Relaxed structures: KNa2BiBr6

In KNa2BiBr6, one Na atom in 6 (site 2 of 2) was replaced by Li or Zn. All runs used one cell of 30 atoms, in which the atoms and the lattice relaxed.

KNa2BiBr6 (R3), relaxed in PBEsol (our DFT code):
{"group": "R3", "cell": {"a": 7.538, "c": 20.322}, "sites": [["Bi", "3a", 0, 0, 0.5177], ["Br", "9b", 0.0048, 0.3499, 0.7784], ["Br", "9b", 0.0699, 0.7135, 0.274], ["K", "3a", 0, 0, 0.999], ["Na", "3a", 0, 0, 0.1968], ["Na", "3a", 0, 0, 0.7126]]}

KNa2BiBr6 (R3), relaxed in N12 (VASP):
{"group": "R3", "cell": {"a": 7.589, "c": 20.635}, "sites": [["Bi", "3a", 0, 0, 0.4824], ["Br", "9b", 0.0148, 0.3369, 0.5539], ["Br", "9b", 0.0262, 0.6233, 0.0608], ["K", "3a", 0, 0, 0.9994], ["Na", "3a", 0, 0, 0.288], ["Na", "3a", 0, 0, 0.8027]]}

KNa2BiBr6 (R3), relaxed in r2SCAN+D4 (our DFT code):
{"group": "R3", "cell": {"a": 7.52, "c": 20.384}, "sites": [["Bi", "3a", 0, 0, 0.518], ["Br", "9b", 0.0055, 0.3456, 0.7787], ["Br", "9b", 0.068, 0.715, 0.274], ["K", "3a", 0, 0, 0.0002], ["Na", "3a", 0, 0, 0.196], ["Na", "3a", 0, 0, 0.7112]]}

KNa2BiBr6 (R3), relaxed in HISS (our DFT code):
{"group": "R3", "cell": {"a": 7.593, "c": 20.553}, "sites": [["Bi", "3a", 0, 0, 0.5179], ["Br", "9b", 0.003, 0.3476, 0.7793], ["Br", "9b", 0.0693, 0.7086, 0.2721], ["K", "3a", 0, 0, 0.001], ["Na", "3a", 0, 0, 0.1971], ["Na", "3a", 0, 0, 0.7133]]}

Li substituting for Na (site 2 of 2) in KNa2BiBr6 (R3), 1 in 6, relaxed in HSE06 (our DFT code):
30
Lattice="3.7939 6.5712 0 7.5878 0 0 0 0 -20.4476" pbc="T T T"
K 0 0 -20.345
Br 8.939 2.682 -19.112
Br 5.44 4.06 -19.112
Br 8.384 6.401 -19.112
Na 3.794 2.19 -17.544
Bi 7.588 4.381 -17.3
Br 2.444 0.025 -15.892
Br 6.344 2.105 -15.892
Br 2.593 4.442 -15.892
Li 0 0 -14.681
K 3.794 2.19 -13.617
Br 8.371 2.013 -12.517
Br 5.146 4.886 -12.517
Br 9.246 6.243 -12.517
Na 7.588 4.381 -10.93
Bi 0 0 -10.692
Br 6.394 2.215 -9.198
Br 10.06 4.43 -9.198
Br 6.309 6.497 -9.198
Na 3.794 2.19 -7.791
K 7.588 4.381 -6.899
Br 5.122 0.445 -5.563
Br 1.618 1.913 -5.563
Br 4.641 4.213 -5.563
Na 0 0 -3.998
Bi 3.794 2.19 -3.756
Br 2.457 0.083 -2.248
Br 6.287 2.086 -2.248
Br 2.637 4.402 -2.248
Na 7.588 4.381 -0.914

Li substituting for Na (site 2 of 2) in KNa2BiBr6 (R3), 1 in 6, relaxed in PBEsol (our DFT code):
30
Lattice="3.7465 6.4891 0 7.493 0 0 0 0 -20.0832" pbc="T T T"
K 0 0 -19.909
Br 8.866 2.658 -18.814
Br 5.362 3.971 -18.814
Br 8.251 6.349 -18.814
Na 3.746 2.163 -17.223
Bi 7.493 4.326 -16.979
Br 2.403 0.036 -15.601
Br 6.26 2.063 -15.601
Br 2.576 4.39 -15.601
Li 0 0 -14.287
K 3.746 2.163 -13.381
Br 8.251 2.001 -12.354
Br 5.1 4.832 -12.354
Br 9.128 6.145 -12.354
Na 7.493 4.326 -10.76
Bi 0 0 -10.493
Br 6.319 2.207 -9.032
Br 9.915 4.369 -9.032
Br 6.245 6.402 -9.032
Na 3.746 2.163 -7.624
K 7.493 4.326 -6.743
Br 5.091 0.441 -5.505
Br 1.583 1.86 -5.505
Br 4.566 4.188 -5.505
Na 0 0 -3.913
Bi 3.746 2.163 -3.677
Br 2.405 0.091 -2.179
Br 6.211 2.037 -2.179
Br 2.623 4.36 -2.179
Na 7.493 4.326 -0.876

Li substituting for Na (site 2 of 2) in KNa2BiBr6 (R3), 1 in 6, relaxed in r2SCAN (our DFT code):
30
Lattice="3.7648 6.5208 0 7.5296 0 0 0 0 -20.3027" pbc="T T T"
K 0 0 -20.193
Br 8.902 2.654 -19.012
Br 5.377 4.006 -19.012
Br 8.31 6.382 -19.012
Na 3.765 2.174 -17.419
Bi 7.53 4.347 -17.184
Br 2.424 0.041 -15.778
Br 6.282 2.079 -15.778
Br 2.588 4.401 -15.778
Li 0 0 -14.505
K 3.765 2.174 -13.531
Br 8.3 2.025 -12.451
Br 5.133 4.841 -12.451
Br 9.156 6.175 -12.451
Na 7.53 4.347 -10.844
Bi 0 0 -10.608
Br 6.328 2.211 -9.124
Br 9.981 4.374 -9.124
Br 6.281 6.456 -9.124
Na 3.765 2.174 -7.69
K 7.53 4.347 -6.848
Br 5.111 0.431 -5.547
Br 1.582 1.879 -5.547
Br 4.601 4.211 -5.547
Na 0 0 -3.956
Bi 3.765 2.174 -3.725
Br 2.432 0.066 -2.221
Br 6.256 2.074 -2.221
Br 2.606 4.381 -2.221
Na 7.53 4.347 -0.875

Li substituting for Na (site 2 of 2) in KNa2BiBr6 (R3), 1 in 6, relaxed in N12 (VASP):
30
Lattice="3.7741 6.5369 0 7.5482 0 0 0 0 -20.3848" pbc="T T T"
K 0 0 -20.266
Br 8.899 2.67 -19.063
Br 5.411 4.032 -19.063
Br 8.335 6.372 -19.063
Na 3.774 2.179 -17.5
Bi 7.548 4.358 -17.232
Br 2.431 0.026 -15.838
Br 6.311 2.092 -15.838
Br 2.581 4.419 -15.838
Li 0 0 -14.523
K 3.774 2.179 -13.606
Br 8.326 1.995 -12.505
Br 5.113 4.866 -12.505
Br 9.206 6.213 -12.505
Na 7.548 4.358 -10.926
Bi 0 0 -10.651
Br 6.364 2.213 -9.181
Br 9.998 4.405 -9.181
Br 6.283 6.456 -9.181
Na 3.774 2.179 -7.741
K 7.548 4.358 -6.875
Br 5.097 0.442 -5.556
Br 1.608 1.902 -5.556
Br 4.617 4.193 -5.556
Na 0 0 -3.992
Bi 3.774 2.179 -3.73
Br 2.436 0.082 -2.239
Br 6.259 2.069 -2.239
Br 2.627 4.386 -2.239
Na 7.548 4.358 -0.881

Li substituting for Na (site 2 of 2) in KNa2BiBr6 (R3), 1 in 6, relaxed in r2SCAN+D4 (our DFT code):
30
Lattice="3.7435 6.484 0 7.4871 0 0 0 0 -20.1578" pbc="T T T"
K 0 0 -20.026
Br 8.867 2.64 -18.89
Br 5.34 3.968 -18.89
Br 8.254 6.359 -18.89
Na 3.744 2.161 -17.287
Bi 7.487 4.323 -17.061
Br 2.399 0.05 -15.666
Br 6.244 2.053 -15.666
Br 2.587 4.382 -15.666
Li 0 0 -14.387
K 3.744 2.161 -13.426
Br 8.246 2.025 -12.378
Br 5.118 4.814 -12.378
Br 9.097 6.128 -12.378
Na 7.487 4.323 -10.763
Bi 0 0 -10.533
Br 6.28 2.205 -9.058
Br 9.924 4.336 -9.058
Br 6.257 6.427 -9.058
Na 3.744 2.161 -7.624
K 7.487 4.323 -6.793
Br 5.096 0.425 -5.518
Br 1.563 1.858 -5.518
Br 4.571 4.201 -5.518
Na 0 0 -3.919
Bi 3.744 2.161 -3.695
Br 2.416 0.059 -2.196
Br 6.228 2.063 -2.196
Br 2.587 4.363 -2.196
Na 7.487 4.323 -0.864

Li substituting for Na (site 2 of 2) in KNa2BiBr6 (R3), 1 in 6, relaxed in HISS (our DFT code):
30
Lattice="3.7777 6.5432 0 7.5555 0 0 0 0 -20.3101" pbc="T T T"
K 0 0 -20.199
Br 8.9 2.675 -18.981
Br 5.422 4.042 -18.981
Br 8.345 6.37 -18.981
Na 3.778 2.181 -17.421
Bi 7.555 4.362 -17.183
Br 2.428 0.031 -15.786
Br 6.315 2.087 -15.786
Br 2.591 4.426 -15.786
Li 0 0 -14.589
K 3.778 2.181 -13.535
Br 8.336 2.002 -12.439
Br 5.121 4.866 -12.439
Br 9.209 6.218 -12.439
Na 7.555 4.362 -10.862
Bi 0 0 -10.628
Br 6.364 2.209 -9.141
Br 10.016 4.407 -9.141
Br 6.286 6.47 -9.141
Na 3.778 2.181 -7.74
K 7.555 4.362 -6.866
Br 5.092 0.439 -5.519
Br 1.612 1.914 -5.519
Br 4.63 4.19 -5.519
Na 0 0 -3.967
Bi 3.778 2.181 -3.725
Br 2.44 0.086 -2.222
Br 6.261 2.071 -2.222
Br 2.632 4.387 -2.222
Na 7.555 4.362 -0.916

Zn substituting for Na (site 2 of 2) in KNa2BiBr6 (R3), 1 in 6, spin-polarized, relaxed in HSE06 (our DFT code):
30
Lattice="3.8027 6.5864 0 7.6053 0 0 0 0 -20.7528" pbc="T T T"
Br 8.96 2.668 -19.476
Br 5.436 4.08 -19.476
Br 8.42 6.425 -19.476
Na 3.803 2.195 -17.897
Bi 7.605 4.391 -17.686
Br 6.358 2.171 -16.18
Br 10.152 4.421 -16.18
Br 6.306 6.581 -16.18
Zn 0 0 -15.023
K 3.803 2.195 -13.778
Br 8.436 2.052 -12.548
Br 5.165 4.841 -12.548
Br 9.216 6.279 -12.548
Na 7.605 4.391 -10.956
Bi 0 0 -10.789
Br 6.43 2.199 -9.244
Br 10.091 4.469 -9.244
Br 6.295 6.505 -9.244
Na 3.803 2.195 -7.906
K 7.605 4.391 -6.974
Br 5.124 0.446 -5.622
Br 1.627 1.926 -5.622
Br 4.657 4.215 -5.622
Na 0 0 -4.077
Bi 3.803 2.195 -3.832
Br 2.462 0.077 -2.317
Br 6.307 2.094 -2.317
Br 2.639 4.416 -2.317
Na 7.605 4.391 -1.016
K 0 0 -0.019

Zn substituting for Na (site 2 of 2) in KNa2BiBr6 (R3), 1 in 6, spin-polarized, relaxed in PBEsol (our DFT code):
30
Lattice="3.7485 6.4926 0 7.497 0 0 0 0 -20.276" pbc="T T T"
K 0 0 -20.16
Br 8.898 2.656 -19.057
Br 5.348 3.952 -19.057
Br 8.245 6.378 -19.057
Na 3.748 2.164 -17.427
Bi 7.497 4.328 -17.224
Br 6.317 2.056 -15.732
Br 10.055 4.443 -15.732
Br 6.119 6.486 -15.732
Zn 0 0 -14.53
K 3.748 2.164 -13.502
Br 8.277 2.02 -12.392
Br 5.108 4.808 -12.392
Br 9.107 6.158 -12.392
Na 7.497 4.328 -10.781
Bi 0 0 -10.555
Br 6.328 2.195 -9.076
Br 9.929 4.383 -9.076
Br 6.234 6.407 -9.076
Na 3.748 2.164 -7.674
K 7.497 4.328 -6.791
Br 5.088 0.44 -5.549
Br 1.585 1.866 -5.549
Br 4.572 4.187 -5.549
Na 0 0 -3.965
Bi 3.748 2.164 -3.721
Br 2.406 0.088 -2.229
Br 6.218 2.04 -2.229
Br 2.621 4.365 -2.229
Na 7.497 4.328 -0.922

Zn substituting for Na (site 2 of 2) in KNa2BiBr6 (R3), 1 in 6, spin-polarized, relaxed in r2SCAN (our DFT code):
30
Lattice="3.768 6.5263 0 7.5359 0 0 0 0 -20.5403" pbc="T T T"
K 0 0 -20.526
Br 8.92 2.64 -19.296
Br 5.362 4.007 -19.296
Br 8.325 6.405 -19.296
Na 3.768 2.175 -17.678
Bi 7.536 4.351 -17.483
Br 2.428 0.005 -15.972
Br 6.317 2.1 -15.972
Br 2.559 4.421 -15.972
Zn 0 0 -14.79
K 3.768 2.175 -13.671
Br 8.339 2.058 -12.485
Br 5.149 4.802 -12.485
Br 9.12 6.193 -12.485
Na 7.536 4.351 -10.86
Bi 0 0 -10.693
Br 6.349 2.194 -9.163
Br 9.997 4.402 -9.163
Br 6.262 6.457 -9.163
Na 3.768 2.175 -7.773
K 7.536 4.351 -6.906
Br 5.111 0.432 -5.601
Br 1.587 1.884 -5.601
Br 4.606 4.21 -5.601
Na 0 0 -4.02
Bi 3.768 2.175 -3.789
Br 2.436 0.059 -2.28
Br 6.267 2.08 -2.28
Br 2.601 4.387 -2.28
Na 7.536 4.351 -0.941

Zn substituting for Na (site 2 of 2) in KNa2BiBr6 (R3), 1 in 6, spin-polarized, relaxed in N12 (VASP):
30
Lattice="3.7819 6.5504 0 7.5637 0 0 0 0 -20.6234" pbc="T T T"
K 0 0 -20.609
Br 8.924 2.665 -19.356
Br 5.41 4.04 -19.356
Br 8.358 6.396 -19.356
Na 3.782 2.183 -17.782
Bi 7.564 4.367 -17.522
Br 6.369 2.092 -16.022
Br 10.131 4.47 -16.022
Br 6.191 6.539 -16.022
Zn 0 0 -14.875
K 3.782 2.183 -13.712
Br 8.379 2.026 -12.521
Br 5.129 4.832 -12.521
Br 9.184 6.243 -12.521
Na 7.564 4.367 -10.938
Bi 0 0 -10.719
Br 6.391 2.204 -9.216
Br 10.023 4.432 -9.216
Br 6.277 6.464 -9.216
Na 3.782 2.183 -7.825
K 7.564 4.367 -6.925
Br 5.106 0.447 -5.614
Br 1.617 1.905 -5.614
Br 4.623 4.198 -5.614
Na 0 0 -4.061
Bi 3.782 2.183 -3.8
Br 2.445 0.075 -2.307
Br 6.276 2.079 -2.307
Br 2.625 4.396 -2.307
Na 7.564 4.367 -0.954

Zn substituting for Na (site 2 of 2) in KNa2BiBr6 (R3), 1 in 6, spin-polarized, relaxed in r2SCAN+D4 (our DFT code):
30
Lattice="3.7459 6.4881 0 7.4918 0 0 0 0 -20.3905" pbc="T T T"
K 0 0 -20.356
Br 8.886 2.625 -19.171
Br 5.322 3.968 -19.171
Br 8.267 6.383 -19.171
Na 3.746 2.163 -17.537
Bi 7.492 4.325 -17.355
Br 2.41 0.014 -15.848
Br 6.274 2.08 -15.848
Br 2.553 4.394 -15.848
Zn 0 0 -14.646
K 3.746 2.163 -13.574
Br 8.287 2.056 -12.412
Br 5.129 4.772 -12.412
Br 9.06 6.149 -12.412
Na 7.492 4.325 -10.781
Bi 0 0 -10.612
Br 6.302 2.189 -9.098
Br 9.937 4.364 -9.098
Br 6.236 6.424 -9.098
Na 3.746 2.163 -7.705
K 7.492 4.325 -6.843
Br 5.099 0.429 -5.575
Br 1.569 1.858 -5.575
Br 4.571 4.201 -5.575
Na 0 0 -3.983
Bi 3.746 2.163 -3.76
Br 2.421 0.05 -2.26
Br 6.238 2.072 -2.26
Br 2.578 4.366 -2.26
Na 7.492 4.325 -0.918

Zn substituting for Na (site 2 of 2) in KNa2BiBr6 (R3), 1 in 6, spin-polarized, relaxed in HISS (our DFT code):
30
Lattice="3.7859 6.5573 0 7.5718 0 0 0 0 -20.6591" pbc="T T T"
Br 8.915 2.658 -19.392
Br 5.416 4.065 -19.392
Br 8.384 6.392 -19.392
Na 3.786 2.186 -17.819
Bi 7.572 4.372 -17.618
Br 2.492 0.002 -16.122
Br 6.324 2.157 -16.122
Br 2.542 4.398 -16.122
Zn 0 0 -14.959
K 3.786 2.186 -13.736
Br 8.408 2.042 -12.478
Br 5.137 4.812 -12.478
Br 9.171 6.26 -12.478
Na 7.572 4.372 -10.896
Bi 0 0 -10.736
Br 6.405 2.191 -9.19
Br 10.044 4.452 -9.19
Br 6.266 6.472 -9.19
Na 3.786 2.186 -7.873
K 7.572 4.372 -6.949
Br 5.096 0.442 -5.59
Br 1.621 1.923 -5.59
Br 4.641 4.192 -5.59
Na 0 0 -4.056
Bi 3.786 2.186 -3.815
Br 2.446 0.078 -2.303
Br 6.281 2.079 -2.303
Br 2.63 4.4 -2.303
Na 7.572 4.372 -1.022
K 0 0 -0.027
